Relaxed structures: YSc4In3N8

In YSc4In3N8, one N atom in 16 (site 7 of 8) was replaced by C, O or P. All runs used one cell of 32 atoms, in which the atoms and the lattice relaxed.

YSc4In3N8 (Cm), relaxed in r2SCAN:
{"group": "Cm", "cell": {"a": 10.297, "b": 4.63, "c": 9.205, "beta": 116.34}, "sites": [["In", "2a", 0.002, 0, 0.5006], ["In", "2a", 0.2469, 0.5, 0.1198], ["In", "2a", 0.2511, 0, 0.3715], ["N", "2a", 0.0021, 0, 0.2456], ["N", "2a", 0.0086, 0, 0.7649], ["N", "2a", 0.2473, 0.5, 0.3657], ["N", "2a", 0.2475, 0.5, 0.8744], ["N", "2a", 0.2507, 0, 0.1203], ["N", "2a", 0.2604, 0, 0.6379], ["N", "2a", 0.4911, 0, 0.9987], ["N", "2a", 0.4961, 0, 0.4971], ["Sc", "2a", 0.0005, 0, 0.0024], ["Sc", "2a", 0.002, 0.5, 0.7576], ["Sc", "2a", 0.2494, 0, 0.8779], ["Sc", "2a", 0.4945, 0, 0.2429], ["Y", "2a", 0.2498, 0.5, 0.6226]]}

YSc4In3N8 (Cm), relaxed in PBEsol:
{"group": "Cm", "cell": {"a": 10.246, "b": 4.604, "c": 9.16, "beta": 116.3}, "sites": [["In", "2a", 0.0027, 0, 0.5013], ["In", "2a", 0.246, 0.5, 0.1188], ["In", "2a", 0.2513, 0, 0.3717], ["N", "2a", 0.0019, 0, 0.2449], ["N", "2a", 0.0087, 0, 0.7663], ["N", "2a", 0.247, 0.5, 0.3656], ["N", "2a", 0.2472, 0.5, 0.8729], ["N", "2a", 0.2506, 0, 0.1198], ["N", "2a", 0.2621, 0, 0.6398], ["N", "2a", 0.4899, 0, 0.9985], ["N", "2a", 0.4969, 0, 0.4977], ["Sc", "2a", 0.0002, 0, 0.0022], ["Sc", "2a", 0.0023, 0.5, 0.758], ["Sc", "2a", 0.2495, 0, 0.8776], ["Sc", "2a", 0.4937, 0, 0.2425], ["Y", "2a", 0.25, 0.5, 0.6223]]}

C substituting for N (site 7 of 8) in YSc4In3N8 (Cm), 1 in 16, spin-polarized, relaxed in r2SCAN:
32
Lattice="5.1668 -2.3177 0.0207 1.0679 2.321 8.2776 -5.1663 -6.9522 -0.0247" pbc="T T T"
Sc -0.011 -4.634 0.014
Sc 5.132 -2.319 0.028
C -3.096 -6.959 1.009
In -3.107 -4.66 0.974
N 2.106 -4.628 1
In 2.047 -2.295 0.986
Sc -1.015 -6.937 2.021
N -0.963 -4.615 2.035
Sc -1.052 -2.332 1.993
N 4.221 -2.328 2.058
N 1.066 -6.925 3.043
N 1.066 -2.337 3.044
In 1.086 -4.628 3.066
In 1.069 -0.002 3.128
In -2.031 -4.624 4.126
N 3.088 -4.63 4.131
N 3.097 0 4.134
In 3.134 -2.323 4.15
Y 0.031 -2.317 5.147
Y 0.039 -6.947 5.15
N 0.06 -4.631 5.295
N 0.086 0.001 5.252
N -3.052 -4.632 6.301
Sc 2.087 -4.627 6.276
N 2.119 -2.317 6.33
Sc 2.086 -0.003 6.279
Sc -1.014 -4.631 7.224
N -1.034 -2.304 7.212
N 4.13 -0.015 7.225
Sc 4.14 -2.318 7.281
N 0.956 -4.61 8.256
N 0.959 -0.02 8.252

C substituting for N (site 7 of 8) in YSc4In3N8 (Cm), 1 in 16, spin-polarized, relaxed in PBEsol (doubtful):
32
Lattice="5.1468 -2.299 0.0269 1.0745 2.3037 8.2299 -5.1516 -6.9079 -0.0284" pbc="T T T"
Sc -0.008 -4.599 0.018
Sc 5.11 -2.307 0.042
C -3.087 -6.909 1.001
In -3.099 -4.631 0.951
N 2.089 -4.601 0.989
In 2.037 -2.276 0.981
Sc -1.033 -6.895 2.008
N -0.971 -4.589 2.016
Sc -1.064 -2.315 1.987
N 4.156 -2.304 2.045
N 1.054 -6.875 3.017
N 1.04 -2.327 3.021
In 1.078 -4.597 3.061
In 1.083 -0.006 3.072
In -2.015 -4.602 4.11
N 3.09 -4.601 4.112
In 3.134 -2.301 4.134
N 3.107 0.003 4.149
Y 0.047 -6.903 5.117
Y 0.038 -2.301 5.113
N 0.107 0.001 5.24
N 0.094 -4.601 5.271
Sc 2.081 -4.595 6.244
Sc 2.092 -0.006 6.233
N -3.034 -4.604 6.279
N 2.116 -2.302 6.305
Sc -1.008 -4.597 7.199
N -1.014 -2.287 7.155
Sc 4.141 -2.303 7.237
N 4.136 -0.013 7.183
N 0.959 -4.586 8.213
N 0.955 -0.017 8.208

O substituting for N (site 7 of 8) in YSc4In3N8 (Cm), 1 in 16, relaxed in r2SCAN:
32
Lattice="5.1353 -2.3203 0.0112 1.045 2.3203 8.2443 -5.1357 -6.9619 -0.0109" pbc="T T T"
O -3.02 -6.964 0.971
In -3.083 -4.585 0.983
N 2.09 -4.64 1.01
In 2.038 -2.376 0.997
Sc -0.99 -6.968 2.01
N -0.996 -4.657 2.028
Sc -1.041 -2.314 1.992
N 4.164 -2.307 2.031
N 1.038 -6.988 2.998
N 1.055 -2.294 3.003
In 1.053 -4.637 3.078
In 1.027 -0.004 3.131
N -2.08 -6.961 4.046
In -2.028 -4.643 4.121
N 3.052 -4.642 4.099
In 3.099 -2.319 4.146
Y 0.02 -6.961 5.143
Y 0.028 -2.32 5.144
N 0.027 -4.642 5.242
N 0.029 0.001 5.251
N -3.05 -4.645 6.289
Sc 2.072 -4.649 6.259
N 2.09 -2.32 6.298
Sc 2.057 0.01 6.282
Sc -1.014 -4.635 7.191
N -1.023 -2.342 7.232
Sc 4.102 -2.327 7.233
N 4.117 0.022 7.247
N 0.986 -4.656 8.241
Sc 1.02 -2.328 8.242
N 0.992 0.015 8.241
Sc 6.108 0.008 8.235

O substituting for N (site 7 of 8) in YSc4In3N8 (Cm), 1 in 16, relaxed in PBEsol:
32
Lattice="5.1102 -2.3076 0.0134 1.0434 2.3076 8.2098 -5.1107 -6.924 -0.0129" pbc="T T T"
O -3.001 -6.926 0.959
In -3.073 -4.562 0.97
N 2.081 -4.615 1.002
In 2.024 -2.362 0.986
Sc -0.991 -6.929 1.999
N -0.99 -4.631 2.011
Sc -1.043 -2.302 1.98
N 4.145 -2.295 2.017
N 1.03 -6.949 2.986
N 1.048 -2.282 2.99
In 1.049 -4.612 3.067
In 1.022 -0.003 3.123
N -2.062 -6.923 4.031
In -2.013 -4.617 4.109
N 3.044 -4.617 4.088
In 3.088 -2.307 4.136
Y 0.026 -6.923 5.118
Y 0.035 -2.308 5.119
N 0.036 -4.616 5.24
N 0.039 0.001 5.248
Sc 2.066 -4.624 6.235
N -3.038 -4.62 6.271
N 2.078 -2.307 6.282
Sc 2.051 0.009 6.257
Sc -1.004 -4.609 7.16
N -1.01 -2.328 7.189
Sc 4.088 -2.315 7.203
N 4.106 0.021 7.206
N 0.975 -4.631 8.202
Sc 1.017 -2.316 8.206
N 0.98 0.015 8.203
Sc 6.08 0.007 8.201

P substituting for N (site 7 of 8) in YSc4In3N8 (Cm), 1 in 16, relaxed in r2SCAN:
32
Lattice="5.2252 -2.33 0.0101 1.0614 2.3303 8.3717 -5.2362 -7.0145 -0.0022" pbc="T T T"
N 2.111 -4.674 1.004
In -3.096 -4.537 0.982
In 2.06 -2.47 1.029
P -3.158 -7.004 1.097
Sc -0.817 -7.02 2.029
Sc -1.027 -2.329 2.044
N -0.968 -4.653 2.058
N 4.2 -2.365 2.084
N 1.06 -6.946 3.111
N 1.027 -2.392 3.102
In 1.079 -4.659 3.161
In 1.03 -0.034 3.304
In -2.083 -4.691 4.139
N 3.116 -4.676 4.167
In 3.136 -2.327 4.17
N 3.111 0.005 4.297
Y 0.003 -7.008 5.217
Y 0.006 -2.345 5.208
N 0.047 -0.007 5.329
N 0.058 -4.675 5.353
Sc 2.126 -0.004 6.35
N -3.119 -4.673 6.391
Sc 2.09 -4.675 6.355
N 2.119 -2.343 6.404
Sc -1.019 -4.638 7.202
Sc 4.168 -2.362 7.314
N -1.058 -2.315 7.273
N 4.162 -0.04 7.304
N 0.961 -4.633 8.332
N 0.928 -0.036 8.345
Sc 6.108 -0.029 8.313
Sc 1.03 -2.328 8.363

P substituting for N (site 7 of 8) in YSc4In3N8 (Cm), 1 in 16, relaxed in PBEsol:
32
Lattice="5.1971 -2.3165 0.0113 1.0578 2.3173 8.3343 -5.2089 -6.9757 -0.0032" pbc="T T T"
N 2.102 -4.648 0.996
In -3.082 -4.511 0.966
In 2.041 -2.456 1.015
P -3.141 -6.963 1.097
Sc -0.805 -6.988 2.015
N -0.96 -4.629 2.039
Sc -1.028 -2.313 2.028
N 4.182 -2.347 2.065
N 1.057 -6.91 3.1
In 1.075 -4.633 3.148
N 1.015 -2.376 3.086
In 1.025 -0.033 3.3
In -2.064 -4.667 4.12
N 3.106 -4.649 4.151
In 3.122 -2.313 4.155
N 3.101 0.005 4.288
Y 0.006 -6.968 5.193
Y 0.008 -2.333 5.182
N 0.069 -4.649 5.342
N 0.054 -0.006 5.323
Sc 2.078 -4.649 6.328
Sc 2.115 -0.005 6.324
N -3.107 -4.646 6.38
N 2.104 -2.329 6.386
Sc -1.014 -4.615 7.172
N -1.05 -2.303 7.227
Sc 4.147 -2.348 7.28
N 4.142 -0.036 7.262
N 0.946 -4.608 8.291
Sc 1.022 -2.316 8.324
N 0.913 -0.034 8.306
Sc 6.076 -0.029 8.271
